Sc2GeTe (I-42d)

This crystal was built from In2GeTe (I-42d) by replacing In by Sc.

r2SCAN: meta-GGA DFT, gave the structure
HSE06: hybrid DFT, at the r2SCAN geometry
PBEsol: plane-wave DFT, relaxed for itself

Computing times, on virtual CPUs of a shared AMD EPYC server
Method | k-points | One run
r2SCAN | 8×8×8 | 2.7 min on 1 CPU
PBEsol | 8×8×8 | 1.8 min on 1 CPU
r2SCAN+D3(BJ) | 8×8×8 | 90 s on 1 CPU
r2SCANh | 3×3×3 | 54 s on 2 CPUs
HSE06 | 3×3×3 | 69 s on 1 CPU
One run is the wall time to compute the 8-atom cell from scratch, at fixed geometry with those k-points, plus any analysis of its bands, orbitals and charges, which differs between methods.

Spin-orbit coupling is left out of the properties listed below, though the crystal holds Te.

The crystal is tetragonal (I-42d). Its primitive cell in JSON:
{"lattice_angstrom": [[-3.1709, 3.1709, 6.3681], [3.1709, -3.1709, 6.3681], [3.1709, 3.1709, -6.3681]], "species": ["Ge", "Ge", "Sc", "Sc", "Sc", "Sc", "Te", "Te"], "fractional": [[0.75, 0.25, 0.5], [0.0, 0.0, 0.0], [0.6652, 0.625, 0.5402], [0.375, 0.9152, 0.0402], [0.0848, 0.125, 0.4598], [0.875, 0.3348, 0.9598], [0.25, 0.75, 0.5], [0.5, 0.5, 0.0]]}

Sc has 2 Ge at 2.61 and 2 Te at 2.90 Å.

Property | Method and value
Band gap (eV) | r2SCAN gives 0.72, HSE06 gives 1.02, PBEsol gives 0.40
Formation energy (eV/atom) | r2SCAN gives −0.691, PBEsol gives −0.471
Volume per atom (Å³) | r2SCAN gives 32.01, PBEsol gives 31.03
Harmonic-mean hole mass (m_e) | r2SCAN gives 0.93, PBEsol gives 0.70

In r2SCAN the gap is direct; the valence edge is mainly Ge p and Sc d; the conduction edge is mainly Sc d.

At 0 K, the machine-learned potential PET-OMat-S finds no imaginary vibration in a supercell of 64 atoms.